Relaxed structures: TaNb7P8

One point defect at a time was put into TaNb7P8: Ta-on-Nb antisite (site 2 of 5); Nb vacancy (site 3 of 5); Nb vacancy (site 4 of 5). The perfect cell has 32 atoms. Its lattice was held, and the atoms relaxed.

TaNb7P8 (Amm2), relaxed in r2SCAN (VASP):
{"group": "Amm2", "cell": {"a": 3.335, "b": 6.667, "c": 22.894}, "sites": [["Nb", "2a", 0, 0, 0.7497], ["Nb", "2b", 0.5, 0, 0.3749], ["Nb", "2b", 0.5, 0, 0.8748], ["Nb", "4d", 0, 0.2497, 0.625], ["Nb", "4e", 0.5, 0.2499, 0], ["P", "2a", 0, 0, 0.0414], ["P", "2a", 0, 0, 0.5414], ["P", "2b", 0.5, 0, 0.1667], ["P", "2b", 0.5, 0, 0.6662], ["P", "4d", 0, 0.2499, 0.9164], ["P", "4e", 0.5, 0.2497, 0.2912], ["Ta", "2a", 0, 0, 0.25]]}

TaNb7P8 (Amm2), relaxed in PBEsol (VASP):
{"group": "Amm2", "cell": {"a": 3.32, "b": 6.626, "c": 22.596}, "sites": [["Nb", "2a", 0, 0, 0.7497], ["Nb", "2b", 0.5, 0, 0.3752], ["Nb", "2b", 0.5, 0, 0.8751], ["Nb", "4d", 0, 0.2497, 0.625], ["Nb", "4e", 0.5, 0.25, 0.0002], ["P", "2a", 0, 0, 0.0413], ["P", "2a", 0, 0, 0.5413], ["P", "2b", 0.5, 0, 0.1663], ["P", "2b", 0.5, 0, 0.6661], ["P", "4d", 0, 0.2499, 0.9164], ["P", "4e", 0.5, 0.2499, 0.7912], ["Ta", "2a", 0, 0, 0.2499]]}

A neutral Ta-on-Nb antisite (site 2 of 5) in TaNb7P8 (Amm2), 32-atom cell, relaxed in r2SCAN (VASP):
32
Lattice="0 6.6669 0 6.671 0 0 -3.3355 3.3334 -11.447" pbc="T T T"
Ta 1.668 5 -11.444
Nb -1.668 8.334 -11.445
P 0.001 3.335 -10.5
P 3.334 3.335 -10.5
P 0.001 6.666 -10.501
P 3.334 6.666 -10.501
Nb 0.003 5.002 -8.585
Nb 3.332 5.002 -8.585
Nb 0 8.332 -8.586
Nb 3.336 8.332 -8.586
P -1.668 3.334 -7.632
P 1.668 3.332 -7.63
P -1.668 6.666 -7.643
P 1.668 6.669 -7.64
Ta 0 3.333 -5.723
Ta 3.336 3.333 -5.723
Nb 0 6.667 -5.729
Nb 3.336 6.667 -5.729
P 1.668 1.669 -4.778
P 5.003 1.669 -4.779
P 1.668 4.998 -4.779
P 5.003 4.998 -4.779
Nb 1.668 3.333 -2.863
Nb 5.003 3.335 -2.862
Nb 1.668 6.667 -2.865
Nb 5.003 6.665 -2.865
P -0.002 1.666 -1.911
P 3.337 1.666 -1.911
P 0.001 5.001 -1.916
P 3.334 5.001 -1.916
Nb 1.668 1.666 -0.001
Nb 5.003 5 -0.006

A neutral Ta-on-Nb antisite (site 2 of 5) in TaNb7P8 (Amm2), 32-atom cell, relaxed in PBEsol (VASP):
32
Lattice="0 6.6259 0 6.64 0 0 -3.32 3.313 -11.2982" pbc="T T T"
Ta 1.66 4.969 -11.289
Nb -1.66 8.283 -11.291
P -0.001 3.313 -10.366
P 3.321 3.313 -10.366
P -0.001 6.626 -10.366
P 3.321 6.626 -10.366
Nb 0.002 4.971 -8.472
Nb 3.318 4.971 -8.472
Nb 0 8.281 -8.472
Nb 3.32 8.281 -8.472
P -1.66 3.314 -7.54
P 1.66 3.311 -7.539
P -1.66 6.625 -7.545
P 1.66 6.628 -7.544
Ta 0 3.313 -5.65
Ta 3.32 3.313 -5.65
Nb 0 6.626 -5.654
Nb 3.32 6.626 -5.654
P 1.66 1.656 -4.717
P 4.98 1.656 -4.717
P 1.66 4.97 -4.718
P 4.98 4.97 -4.717
Nb 1.66 3.313 -2.821
Nb 4.98 3.315 -2.82
Nb 1.66 6.626 -2.822
Nb 4.98 6.624 -2.822
P 0.001 1.656 -1.889
P 3.32 1.656 -1.889
P 0 4.97 -1.892
P 3.32 4.97 -1.892
Nb 1.66 1.656 -0.002
Nb 4.98 4.97 -0.005

A neutral Nb vacancy (site 3 of 5) in TaNb7P8 (Amm2), 32-atom cell, relaxed in r2SCAN (VASP):
{"group": "Imm2", "cell": {"a": 6.667, "b": 6.671, "c": 22.894}, "sites": [["Nb", "2a", 0, 0, 0.124], ["Nb", "2a", 0, 0, 0.6244], ["Nb", "2b", 0, 0.5, 0.6248], ["Nb", "4c", 0.2435, 0, 0.5016], ["Nb", "4c", 0.2465, 0, 0.0006], ["Nb", "4d", 0, 0.2514, 0.2504], ["Nb", "8e", 0.2494, 0.2492, 0.3753], ["P", "2a", 0, 0, 0.3336], ["P", "2a", 0, 0, 0.8337], ["P", "2b", 0, 0.5, 0.3339], ["P", "2b", 0, 0.5, 0.8322], ["P", "4c", 0.2447, 0, 0.2088], ["P", "4c", 0.2477, 0, 0.706], ["P", "4d", 0, 0.2526, 0.4587], ["P", "4d", 0, 0.2558, 0.9592], ["P", "8e", 0.2485, 0.2476, 0.0841], ["Ta", "4d", 0, 0.2441, 0.7495]]}

A neutral Nb vacancy (site 3 of 5) in TaNb7P8 (Amm2), 32-atom cell, relaxed in PBEsol (VASP):
{"group": "Imm2", "cell": {"a": 6.626, "b": 6.64, "c": 22.596}, "sites": [["Nb", "2a", 0, 0, 0.1243], ["Nb", "2a", 0, 0, 0.6241], ["Nb", "2b", 0, 0.5, 0.6246], ["Nb", "4c", 0.2452, 0, 0.5012], ["Nb", "4c", 0.2465, 0, 0.0005], ["Nb", "4d", 0, 0.2514, 0.2505], ["Nb", "8e", 0.2494, 0.2494, 0.3752], ["P", "2a", 0, 0, 0.3338], ["P", "2a", 0, 0, 0.8339], ["P", "2b", 0, 0.5, 0.3339], ["P", "2b", 0, 0.5, 0.8323], ["P", "4c", 0.2459, 0, 0.2091], ["P", "4c", 0.2488, 0.5, 0.2049], ["P", "4d", 0, 0.253, 0.4591], ["P", "4d", 0, 0.2556, 0.9592], ["P", "8e", 0.2458, 0.2501, 0.0847], ["Ta", "4d", 0, 0.2439, 0.7494]]}

A neutral Nb vacancy (site 4 of 5) in TaNb7P8 (Amm2), 32-atom cell, relaxed in r2SCAN (VASP):
{"group": "Imm2", "cell": {"a": 6.667, "b": 6.671, "c": 22.894}, "sites": [["Nb", "2a", 0, 0, 0.1249], ["Nb", "2b", 0, 0.5, 0.1245], ["Nb", "2b", 0, 0.5, 0.6237], ["Nb", "4c", 0.2431, 0.5, 0.0016], ["Nb", "4c", 0.2467, 0.5, 0.5006], ["Nb", "4d", 0, 0.256, 0.2497], ["Nb", "8e", 0.2499, 0.2509, 0.8753], ["P", "2a", 0, 0, 0.3325], ["P", "2a", 0, 0, 0.8336], ["P", "2b", 0, 0.5, 0.3341], ["P", "2b", 0, 0.5, 0.8332], ["P", "4c", 0.2431, 0.5, 0.7087], ["P", "4c", 0.2487, 0.5, 0.206], ["P", "4d", 0, 0.2441, 0.4592], ["P", "4d", 0, 0.2472, 0.9587], ["P", "8e", 0.249, 0.2523, 0.5842], ["Ta", "4d", 0, 0.2478, 0.7503]]}

A neutral Nb vacancy (site 4 of 5) in TaNb7P8 (Amm2), 32-atom cell, relaxed in PBEsol (VASP):
{"group": "Imm2", "cell": {"a": 6.626, "b": 6.64, "c": 22.596}, "sites": [["Nb", "2a", 0, 0, 0.1241], ["Nb", "2a", 0, 0, 0.6241], ["Nb", "2b", 0, 0.5, 0.1246], ["Nb", "4c", 0.2449, 0, 0.0013], ["Nb", "4c", 0.2464, 0, 0.5006], ["Nb", "4d", 0, 0.2438, 0.2496], ["Nb", "8e", 0.25, 0.2493, 0.8751], ["P", "2a", 0, 0, 0.3341], ["P", "2a", 0, 0, 0.8335], ["P", "2b", 0, 0.5, 0.3324], ["P", "2b", 0, 0.5, 0.8338], ["P", "4c", 0.2456, 0, 0.709], ["P", "4c", 0.2487, 0.5, 0.7048], ["P", "4d", 0, 0.2532, 0.959], ["P", "4d", 0, 0.2557, 0.4593], ["P", "8e", 0.2458, 0.2503, 0.5847], ["Ta", "4d", 0, 0.2523, 0.7504]]}
